Relaxed structures: Al2NP

In strained Al2NP, one P atom in 8 was replaced by O, S or Se. All runs used one cell of 32 atoms, in which the atoms and the lattice normal to the strained plane relaxed.

Al2NP (C222), under +0.8% of biaxial strain in the (110) plane (on the ordered crystal's own axes), relaxed in PBE:
{"group": "C222", "cell": {"a": 4.918, "b": 4.993, "c": 4.954}, "sites": [["Al", "4k", 0.25, 0.25, 0.1968], ["N", "2a", 0, 0, 0], ["P", "2c", 0, 0.5, 0.5]]}

Al2NP (C222), under +0.8% of biaxial strain in the (110) plane (on the ordered crystal's own axes), relaxed in r2SCAN:
{"group": "C222", "cell": {"a": 4.861, "b": 4.993, "c": 4.954}, "sites": [["Al", "4k", 0.25, 0.25, 0.1981], ["N", "2a", 0, 0, 0], ["P", "2c", 0, 0.5, 0.5]]}

O substituting for P in Al2NP (C222), under +0.8% of biaxial strain in the (110) plane (on the ordered crystal's own axes), 1 in 8, relaxed in PBE:
{"group": "I222", "cell": {"a": 9.572, "b": 9.909, "c": 9.986}, "sites": [["Al", "8k", 0.1109, 0.3614, 0.612], ["Al", "8k", 0.1237, 0.1539, 0.8728], ["Al", "8k", 0.1255, 0.1523, 0.374], ["Al", "8k", 0.1276, 0.3453, 0.1236], ["N", "8k", 0.0014, 0.2548, 0.2551], ["N", "8k", 0.2435, 0.2559, 0.4984], ["O", "2b", 0, 0.5, 0.5], ["P", "2a", 0, 0, 0], ["P", "2c", 0, 0, 0.5], ["P", "2d", 0, 0.5, 0], ["P", "8k", 0.2443, 0.4999, 0.745]]}

O substituting for P in Al2NP (C222), under +0.8% of biaxial strain in the (110) plane (on the ordered crystal's own axes), 1 in 8, relaxed in r2SCAN:
{"group": "I222", "cell": {"a": 9.446, "b": 9.909, "c": 9.986}, "sites": [["Al", "8k", 0.1102, 0.3614, 0.6116], ["Al", "8k", 0.1237, 0.1532, 0.8729], ["Al", "8k", 0.1252, 0.1522, 0.3741], ["Al", "8k", 0.1276, 0.3458, 0.1237], ["N", "8k", 0.0016, 0.2544, 0.2546], ["N", "8k", 0.2437, 0.2559, 0.4982], ["O", "2b", 0, 0.5, 0.5], ["P", "2a", 0, 0, 0], ["P", "2c", 0, 0, 0.5], ["P", "2d", 0, 0.5, 0], ["P", "8k", 0.2439, 0.4996, 0.7447]]}

S substituting for P in Al2NP (C222), under +0.8% of biaxial strain in the (110) plane (on the ordered crystal's own axes), 1 in 8, relaxed in PBE:
{"group": "I222", "cell": {"a": 9.801, "b": 9.909, "c": 9.986}, "sites": [["Al", "8k", 0.1245, 0.3475, 0.1252], ["Al", "8k", 0.1252, 0.1524, 0.8755], ["Al", "8k", 0.1259, 0.1509, 0.3742], ["Al", "8k", 0.1265, 0.3435, 0.6267], ["N", "8k", 0, 0.2503, 0.7483], ["N", "8k", 0.2481, 0.2506, 0.5001], ["P", "2a", 0, 0, 0], ["P", "2c", 0, 0, 0.5], ["P", "2d", 0, 0.5, 0], ["P", "8k", 0.2474, 0.4996, 0.2524], ["S", "2b", 0, 0.5, 0.5]]}

S substituting for P in Al2NP (C222), under +0.8% of biaxial strain in the (110) plane (on the ordered crystal's own axes), 1 in 8, relaxed in r2SCAN:
{"group": "I222", "cell": {"a": 9.68, "b": 9.909, "c": 9.986}, "sites": [["Al", "8k", 0.1245, 0.3478, 0.1252], ["Al", "8k", 0.1253, 0.1521, 0.8755], ["Al", "8k", 0.1258, 0.1508, 0.3743], ["Al", "8k", 0.1265, 0.3439, 0.6268], ["N", "8k", 0.0001, 0.2503, 0.7483], ["N", "8k", 0.2479, 0.2508, 0.5002], ["P", "2a", 0, 0, 0], ["P", "2c", 0, 0, 0.5], ["P", "2d", 0, 0.5, 0], ["P", "8k", 0.2474, 0.4996, 0.2523], ["S", "2b", 0, 0.5, 0.5]]}

Se substituting for P in Al2NP (C222), under +0.8% of biaxial strain in the (110) plane (on the ordered crystal's own axes), 1 in 8, relaxed in PBE:
{"group": "I222", "cell": {"a": 9.868, "b": 9.909, "c": 9.986}, "sites": [["Al", "8k", 0.1234, 0.3481, 0.1256], ["Al", "8k", 0.1256, 0.1518, 0.8765], ["Al", "8k", 0.1259, 0.1507, 0.3742], ["Al", "8k", 0.1306, 0.3383, 0.6307], ["N", "8k", 0.0004, 0.2489, 0.7497], ["N", "8k", 0.2496, 0.249, 0.5005], ["P", "2a", 0, 0, 0], ["P", "2c", 0, 0, 0.5], ["P", "2d", 0, 0.5, 0], ["P", "8k", 0.2482, 0.4995, 0.2517], ["Se", "2b", 0, 0.5, 0.5]]}

Se substituting for P in Al2NP (C222), under +0.8% of biaxial strain in the (110) plane (on the ordered crystal's own axes), 1 in 8, relaxed in r2SCAN:
{"group": "I222", "cell": {"a": 9.746, "b": 9.909, "c": 9.986}, "sites": [["Al", "8k", 0.1236, 0.3484, 0.1256], ["Al", "8k", 0.1257, 0.1515, 0.8764], ["Al", "8k", 0.1258, 0.1505, 0.3743], ["Al", "8k", 0.1305, 0.339, 0.6307], ["N", "8k", 0.0005, 0.249, 0.7497], ["N", "8k", 0.2494, 0.2493, 0.5006], ["P", "2a", 0, 0, 0], ["P", "2c", 0, 0, 0.5], ["P", "2d", 0, 0.5, 0], ["P", "8k", 0.2482, 0.4996, 0.2516], ["Se", "2b", 0, 0.5, 0.5]]}
